Na4PdPtAs4 (C2/m)

This crystal was built from Na2PdAs2 (Cmcm; itself made from K2NiAs2 by substitution) by replacing 50% of the Pd by Pt in an ordered pattern.

How was it computed?
VASP relaxed the cell in PBE, with PBE PAW potentials (Na_pv, As, Pd, Pt), a 450 eV cutoff, Gaussian smearing of 0.1 eV. A copy was also relaxed with the machine-learned potential PET-OMat-S.

Computing times, on virtual CPUs of a shared server
Method | k-points | One run
PBE (VASP) | 6×6×5 | 4.1 min on 2 CPUs
r2SCAN (VASP) | 6×6×5 | 5.1 min on 4 CPUs
PET-OMat-S | n/a | under 1 s on 1 CPU
One run is the wall time to compute the 10-atom cell from scratch, at fixed geometry with those k-points, plus any analysis of its bands, orbitals and charges, which differs between methods.

The density of states is a broadened average over interpolated bands, and can be 20% or more from the value at the Fermi level itself.

Where are the atoms?
{"space_group": "C2/m (No. 12)", "abc_angstrom": [13.606, 5.979, 5.721], "angles": [90, 90.82, 90], "sites": [["Na", "4i", 0.1977, 0, 0.757], ["Na", "4i", 0.4297, 0, 0.2469], ["As", "8j", 0.1239, 0.2082, 0.2529], ["Pt", "2a", 0, 0, 0], ["Pd", "2c", 0, 0, 0.5]]}

What does the calculation predict?
Property | PBE | PET-OMat-S
Formation energy (eV/atom) | −0.437 | −0.419
Volume per atom (Å³) | 23.27 | 22.95
Bulk modulus (GPa) | n/a | 29
Density of states within 0.4 eV of E_F (states/eV per atom) | 0.18 | n/a

It has no band gap in PBE.

What is known of its stability?
At 0 K, PET-OMat-S finds no imaginary vibration in a supercell of 80 atoms.